Relaxed structures: MoRuN2

One point defect at a time was put into MoRuN2: N vacancy; Mo vacancy; Ru vacancy. The perfect cell has 32 atoms. Its lattice was held, and the atoms relaxed.

MoRuN2 (P63/mmc), relaxed in r2SCAN (VASP):
{"group": "P6_3/mmc", "cell": {"a": 2.878, "c": 11.097}, "sites": [["Mo", "2b", 0, 0, 0.25], ["N", "4f", "1/3", "2/3", 0.6311], ["Ru", "2a", 0, 0, 0]]}

A neutral N vacancy in MoRuN2 (P63/mmc), 32-atom cell, relaxed in r2SCAN (VASP):
{"group": "P3m1", "cell": {"a": 5.755, "c": 11.097}, "sites": [["Mo", "1b", "1/3", "2/3", 0.2568], ["Mo", "1b", "1/3", "2/3", 0.7517], ["Mo", "3d", 0.3311, 0.1656, 0.7481], ["Mo", "3d", 0.3333, 0.1667, 0.2506], ["N", "1a", 0, 0, 0.1378], ["N", "1c", "2/3", "1/3", 0.6389], ["N", "1c", "2/3", "1/3", 0.8853], ["N", "3d", 0.0045, 0.5023, 0.1315], ["N", "3d", 0.165, 0.33, 0.8647], ["N", "3d", 0.166, 0.3319, 0.6254], ["N", "3d", 0.5038, 0.0075, 0.3704], ["Ru", "1b", "1/3", "2/3", 0.0162], ["Ru", "1b", "1/3", "2/3", 0.5059], ["Ru", "3d", 0.3229, 0.1614, 0.4953], ["Ru", "3d", 0.3296, 0.1648, 0.9936]]}

A neutral N vacancy in MoRuN2 (P63/mmc), 32-atom cell, relaxed in PBEsol (VASP):
{"group": "P3m1", "cell": {"a": 5.696, "c": 11.076}, "sites": [["Mo", "1b", "1/3", "2/3", 0.2558], ["Mo", "1b", "1/3", "2/3", 0.751], ["Mo", "3d", 0.3321, 0.1661, 0.7483], ["Mo", "3d", 0.3333, 0.1666, 0.2509], ["N", "1a", 0, 0, 0.1378], ["N", "1c", "2/3", "1/3", 0.6363], ["N", "1c", "2/3", "1/3", 0.8765], ["N", "3d", 0.0038, 0.5019, 0.1313], ["N", "3d", 0.1654, 0.3309, 0.866], ["N", "3d", 0.1656, 0.3312, 0.6258], ["N", "3d", 0.5036, 0.0073, 0.3702], ["Ru", "1b", "1/3", "2/3", 0.0118], ["Ru", "1b", "1/3", "2/3", 0.5039], ["Ru", "3d", 0.3256, 0.1628, 0.4972], ["Ru", "3d", 0.3307, 0.1654, 0.9962]]}

A neutral Mo vacancy in MoRuN2 (P63/mmc), 32-atom cell, relaxed in r2SCAN (VASP):
{"group": "P-6m2", "cell": {"a": 5.755, "c": 11.097}, "sites": [["Mo", "1b", 0, 0, 0.5], ["Mo", "3j", 0.5002, 0.0003, 0], ["Mo", "3k", 0.5024, 0.0047, 0.5], ["N", "2h", "1/3", "2/3", 0.383], ["N", "2i", "2/3", "1/3", 0.1139], ["N", "6n", 0.1709, 0.3417, 0.1242], ["N", "6n", 0.3339, 0.1669, 0.3831], ["Ru", "2g", 0, 0, 0.2051], ["Ru", "6n", 0.0068, 0.5034, 0.2484]]}

A neutral Mo vacancy in MoRuN2 (P63/mmc), 32-atom cell, relaxed in PBEsol (VASP):
{"group": "P-6m2", "cell": {"a": 5.696, "c": 11.076}, "sites": [["Mo", "1b", 0, 0, 0.5], ["Mo", "3j", 0.5007, 0.0014, 0], ["Mo", "3k", 0.5013, 0.0027, 0.5], ["N", "2h", "1/3", "2/3", 0.3836], ["N", "2i", "2/3", "1/3", 0.1135], ["N", "6n", 0.1682, 0.3364, 0.1255], ["N", "6n", 0.334, 0.167, 0.3825], ["Ru", "2g", 0, 0, 0.2198], ["Ru", "6n", 0.0043, 0.5022, 0.247]]}

A neutral Ru vacancy in MoRuN2 (P63/mmc), 32-atom cell, relaxed in r2SCAN (VASP):
{"group": "P-3m1", "cell": {"a": 5.755, "c": 11.097}, "sites": [["Mo", "2c", 0, 0, 0.2617], ["Mo", "6i", 0.0028, 0.5014, 0.2512], ["N", "2d", "1/3", "2/3", 0.6298], ["N", "2d", "1/3", "2/3", 0.8666], ["N", "6i", 0.1657, 0.3315, 0.1332], ["N", "6i", 0.1696, 0.3391, 0.3711], ["Ru", "1a", 0, 0, 0], ["Ru", "3e", 0, 0.5, 0], ["Ru", "3f", 0, 0.5, 0.5]]}

A neutral Ru vacancy in MoRuN2 (P63/mmc), 32-atom cell, relaxed in PBEsol (VASP):
{"group": "P-3m1", "cell": {"a": 5.696, "c": 11.076}, "sites": [["Mo", "2c", 0, 0, 0.2621], ["Mo", "6i", 0.0029, 0.5015, 0.2518], ["N", "2d", "1/3", "2/3", 0.6298], ["N", "2d", "1/3", "2/3", 0.8664], ["N", "6i", 0.1657, 0.3314, 0.1338], ["N", "6i", 0.1693, 0.3385, 0.3728], ["Ru", "1a", 0, 0, 0], ["Ru", "3e", 0, 0.5, 0], ["Ru", "3f", 0, 0.5, 0.5]]}
